Relaxed structures: NbW3Mo8

The amount of V in NbW3Mo8 was varied, by putting it in place of one Mo atom (next to 6 Mo and 2 Nb) in cells of 36 and 12 atoms. In each cell the atoms and the lattice relaxed.

NbW3Mo8 (Cmmm), relaxed in PBEsol (our DFT code):
{"group": "Cmmm", "cell": {"a": 4.456, "b": 9.422, "c": 8.905}, "sites": [["Mo", "4i", 0, 0.3317, 0], ["Mo", "4l", 0, 0.5, 0.2504], ["Mo", "8n", 0, 0.1673, 0.2517], ["Nb", "2a", 0, 0, 0], ["W", "2d", 0, 0, 0.5], ["W", "4j", 0, 0.3332, 0.5]]}

NbW3Mo8 (Cmmm), relaxed in LDA (VASP):
{"group": "Cmmm", "cell": {"a": 4.433, "b": 9.371, "c": 8.865}, "sites": [["Mo", "4i", 0, 0.3316, 0], ["Mo", "4l", 0, 0.5, 0.2507], ["Mo", "8n", 0, 0.1674, 0.252], ["Nb", "2a", 0, 0, 0], ["W", "2d", 0, 0, 0.5], ["W", "4j", 0, 0.3333, 0.5]]}

NbW3Mo8 (Cmmm), relaxed in r2SCAN+D3(BJ)-ATM+SOC (our DFT code):
{"group": "Cmmm", "cell": {"a": 4.47, "b": 9.463, "c": 8.955}, "sites": [["Mo", "4i", 0, 0.3314, 0], ["Mo", "4l", 0, 0.5, 0.2505], ["Mo", "8n", 0, 0.1673, 0.2521], ["Nb", "2a", 0, 0, 0], ["W", "2d", 0, 0, 0.5], ["W", "4j", 0, 0.3332, 0.5]]}

NbW3Mo8 (Cmmm), relaxed in HSE06 (our DFT code):
{"group": "Cmmm", "cell": {"a": 4.462, "b": 9.45, "c": 8.931}, "sites": [["Mo", "4i", 0, 0.3311, 0], ["Mo", "4l", 0, 0.5, 0.2499], ["Mo", "8n", 0, 0.1674, 0.252], ["Nb", "2a", 0, 0, 0], ["W", "2d", 0, 0, 0.5], ["W", "4j", 0, 0.3332, 0.5]]}

NbW3Mo8 (Cmmm), relaxed in HISS (our DFT code):
{"group": "Cmmm", "cell": {"a": 4.453, "b": 9.444, "c": 8.912}, "sites": [["Mo", "4i", 0, 0.3308, 0], ["Mo", "4l", 0, 0.5, 0.2498], ["Mo", "8n", 0, 0.1675, 0.2523], ["Nb", "2a", 0, 0, 0], ["W", "2d", 0, 0, 0.5], ["W", "4j", 0, 0.3333, 0.5]]}

V substituting for Mo (next to 6 Mo and 2 Nb) in NbW3Mo8 (Cmmm), 4.17% V, relaxed in r2SCAN (our DFT code):
{"group": "Amm2", "cell": {"a": 8.934, "b": 13.433, "c": 9.474}, "sites": [["Mo", "2a", 0, 0, 0.0004], ["Mo", "4c", 0.2494, 0, 0.8325], ["Mo", "4c", 0.2511, 0, 0.5013], ["Mo", "4c", 0.2519, 0, 0.166], ["Mo", "4d", 0, 0.1661, 0.5023], ["Mo", "4d", 0, 0.1666, 0.1652], ["Mo", "8f", 0.2506, 0.1666, 0.3335], ["Mo", "8f", 0.2511, 0.1661, 0.6661], ["Mo", "8f", 0.2519, 0.1667, 0.0006], ["Nb", "2a", 0, 0, 0.3345], ["Nb", "4d", 0, 0.1663, 0.8329], ["V", "2a", 0, 0, 0.6637], ["W", "2b", 0.5, 0, 0.3337], ["W", "2b", 0.5, 0, 0.6665], ["W", "2b", 0.5, 0, 0.9998], ["W", "4e", 0.5, 0.1666, 0.8333], ["W", "4e", 0.5, 0.1666, 0.5002], ["W", "4e", 0.5, 0.1667, 0.1666]]}

V substituting for Mo (next to 6 Mo and 2 Nb) in NbW3Mo8 (Cmmm), 4.17% V, relaxed in PBEsol (our DFT code):
{"group": "Amm2", "cell": {"a": 8.874, "b": 13.356, "c": 9.419}, "sites": [["Mo", "2a", 0, 0, 0.0003], ["Mo", "4c", 0.2491, 0, 0.8325], ["Mo", "4c", 0.2504, 0, 0.5013], ["Mo", "4c", 0.2513, 0, 0.166], ["Mo", "4d", 0, 0.1661, 0.5021], ["Mo", "4d", 0, 0.1666, 0.1653], ["Mo", "8f", 0.2502, 0.1666, 0.3335], ["Mo", "8f", 0.2506, 0.1661, 0.6661], ["Mo", "8f", 0.2514, 0.1667, 0.0006], ["Nb", "2a", 0, 0, 0.3344], ["Nb", "4d", 0, 0.1662, 0.8328], ["V", "2a", 0, 0, 0.6641], ["W", "2b", 0.5, 0, 0.3337], ["W", "2b", 0.5, 0, 0.6666], ["W", "2b", 0.5, 0, 0.9998], ["W", "4e", 0.5, 0.1666, 0.8332], ["W", "4e", 0.5, 0.1666, 0.1666], ["W", "4e", 0.5, 0.1666, 0.5002]]}

V substituting for Mo (next to 6 Mo and 2 Nb) in NbW3Mo8 (Cmmm), 4.17% V, relaxed in r2SCAN+D3(BJ)-ATM+SOC (our DFT code):
{"group": "Amm2", "cell": {"a": 8.916, "b": 13.404, "c": 9.453}, "sites": [["Mo", "2a", 0, 0, 0.0003], ["Mo", "4c", 0.2493, 0, 0.8325], ["Mo", "4c", 0.2509, 0, 0.5013], ["Mo", "4c", 0.2517, 0, 0.166], ["Mo", "4d", 0, 0.1661, 0.5023], ["Mo", "4d", 0, 0.1666, 0.1652], ["Mo", "8f", 0.2505, 0.1666, 0.3335], ["Mo", "8f", 0.2509, 0.1661, 0.6661], ["Mo", "8f", 0.2518, 0.1667, 0.0006], ["Nb", "2a", 0, 0, 0.3345], ["Nb", "4d", 0, 0.1663, 0.8329], ["V", "2a", 0, 0, 0.6638], ["W", "2b", 0.5, 0, 0.3337], ["W", "2b", 0.5, 0, 0.6665], ["W", "2b", 0.5, 0, 0.9998], ["W", "4e", 0.5, 0.1666, 0.8333], ["W", "4e", 0.5, 0.1666, 0.5002], ["W", "4e", 0.5, 0.1666, 0.1666]]}

V substituting for Mo (next to 6 Mo and 2 Nb) in NbW3Mo8 (Cmmm), 4.17% V, relaxed in HSE06 (our DFT code):
{"group": "Amm2", "cell": {"a": 8.899, "b": 13.374, "c": 9.432}, "sites": [["Mo", "2a", 0, 0, 0.0006], ["Mo", "4c", 0.2487, 0, 0.8324], ["Mo", "4c", 0.2507, 0, 0.5013], ["Mo", "4c", 0.2515, 0, 0.1659], ["Mo", "4d", 0, 0.166, 0.5026], ["Mo", "4d", 0, 0.1667, 0.1649], ["Mo", "8f", 0.25, 0.1666, 0.3335], ["Mo", "8f", 0.2509, 0.1661, 0.6661], ["Mo", "8f", 0.2516, 0.1667, 0.0007], ["Nb", "2a", 0, 0, 0.3344], ["Nb", "4d", 0, 0.1663, 0.8328], ["V", "2a", 0, 0, 0.6633], ["W", "2b", 0.5, 0, 0.3336], ["W", "2b", 0.5, 0, 0.6665], ["W", "2b", 0.5, 0, 0.9999], ["W", "4e", 0.5, 0.1665, 0.8333], ["W", "4e", 0.5, 0.1666, 0.5002], ["W", "4e", 0.5, 0.1666, 0.1666]]}

V substituting for Mo (next to 6 Mo and 2 Nb) in NbW3Mo8 (Cmmm), 4.17% V, relaxed in HISS (our DFT code):
{"group": "Amm2", "cell": {"a": 8.885, "b": 13.357, "c": 9.418}, "sites": [["Mo", "2a", 0, 0, 0.0011], ["Mo", "4c", 0.2486, 0, 0.8325], ["Mo", "4c", 0.2512, 0, 0.5013], ["Mo", "4c", 0.2519, 0, 0.1658], ["Mo", "4d", 0, 0.166, 0.5031], ["Mo", "4d", 0, 0.1666, 0.1646], ["Mo", "8f", 0.2499, 0.1666, 0.3335], ["Mo", "8f", 0.2514, 0.1662, 0.666], ["Mo", "8f", 0.252, 0.1667, 0.0009], ["Nb", "2a", 0, 0, 0.3344], ["Nb", "4d", 0, 0.1662, 0.8328], ["V", "2a", 0, 0, 0.6626], ["W", "2b", 0.5, 0, 0.3336], ["W", "2b", 0.5, 0, 0.6664], ["W", "2b", 0.5, 0, 0], ["W", "4e", 0.5, 0.1666, 0.8334], ["W", "4e", 0.5, 0.1666, 0.1666], ["W", "4e", 0.5, 0.1666, 0.5002]]}

V substituting for Mo (next to 6 Mo and 2 Nb) in NbW3Mo8 (Cmmm), 12.5% V, relaxed in r2SCAN (our DFT code):
12
Lattice="-4.466 0 0 -2.233 4.7249 0 0 0 -8.9175" pbc="T T T"
Mo -4.466 1.588 -6.682
Mo -2.233 3.144 -6.691
Mo -4.466 4.719 -6.696
W -4.466 0.002 -4.459
W -2.233 1.576 -4.459
W -4.466 3.15 -4.459
Mo -4.466 1.588 -2.236
Mo -2.233 3.144 -2.226
Mo -4.466 4.719 -2.221
Nb -4.466 0.004 0
Mo -2.233 1.593 0
V -4.466 3.122 0

V substituting for Mo (next to 6 Mo and 2 Nb) in NbW3Mo8 (Cmmm), 12.5% V, relaxed in PBEsol (our DFT code):
12
Lattice="-4.4401 0 0 -2.22 4.6928 0 0 0 -8.8604" pbc="T T T"
Mo -2.22 3.123 -6.652
Mo -4.44 4.687 -6.657
Mo -4.44 1.577 -6.645
W -4.44 0.001 -4.43
W -2.22 1.565 -4.43
W -4.44 3.128 -4.43
Mo -4.44 1.577 -2.215
Mo -2.22 3.123 -2.208
Mo -4.44 4.687 -2.204
Nb -4.44 0.002 0
Mo -2.22 1.58 0
V -4.44 3.104 0

V substituting for Mo (next to 6 Mo and 2 Nb) in NbW3Mo8 (Cmmm), 12.5% V, relaxed in LDA (VASP):
12
Lattice="-4.4154 0 0 -2.2077 4.6677 0 0 0 -8.8193" pbc="T T T"
Mo -4.415 1.571 -6.613
Mo -2.208 3.105 -6.619
Mo -4.415 4.662 -6.625
W -4.415 0.001 -4.41
W -2.208 1.556 -4.41
W -4.415 3.112 -4.41
Mo -4.415 1.571 -2.207
Mo -2.208 3.105 -2.2
Mo -4.415 4.662 -2.194
Mo -2.208 1.575 0
V -4.415 3.088 0
Nb -2.208 4.667 0

V substituting for Mo (next to 6 Mo and 2 Nb) in NbW3Mo8 (Cmmm), 12.5% V, relaxed in r2SCAN+D3(BJ)-ATM+SOC (our DFT code):
12
Lattice="-4.4564 0 0 -2.2282 4.7147 0 0 0 -8.8984" pbc="T T T"
Mo -4.456 1.585 -6.669
Mo -2.228 3.138 -6.678
Mo -4.456 4.709 -6.683
W -4.456 0.002 -4.449
W -2.228 1.572 -4.449
W -4.456 3.143 -4.449
Mo -4.456 1.585 -2.23
Mo -2.228 3.138 -2.221
Mo -4.456 4.709 -2.215
Nb -4.456 0.004 0
Mo -2.228 1.589 0
V -4.456 3.116 0

V substituting for Mo (next to 6 Mo and 2 Nb) in NbW3Mo8 (Cmmm), 12.5% V, relaxed in HSE06 (our DFT code):
12
Lattice="-4.4439 0 0 -2.222 4.7095 0 0 0 -8.8807" pbc="T T T"
Mo -4.444 1.584 -6.656
Mo -2.222 3.134 -6.664
Mo -4.444 4.704 -6.675
W -4.444 0.002 -4.44
W -2.222 1.57 -4.44
W -4.444 3.139 -4.44
Mo -4.444 1.584 -2.224
Mo -2.222 3.134 -2.216
Mo -4.444 4.704 -2.206
Nb -4.444 0.003 0
Mo -2.222 1.593 0
V -4.444 3.107 0

V substituting for Mo (next to 6 Mo and 2 Nb) in NbW3Mo8 (Cmmm), 12.5% V, relaxed in HISS (our DFT code):
12
Lattice="-4.4334 0 0 -2.2167 4.7043 0 0 0 -8.8655" pbc="T T T"
Mo -4.433 4.7 -6.665
Mo -4.433 1.582 -6.642
Mo -2.217 3.13 -6.648
W -4.433 0.003 -4.433
W -2.217 1.568 -4.433
W -4.433 3.136 -4.433
Mo -4.433 1.582 -2.224
Mo -2.217 3.13 -2.217
Mo -4.433 4.7 -2.201
Nb -4.433 0.001 0
Mo -2.217 1.597 0
V -4.433 3.097 0
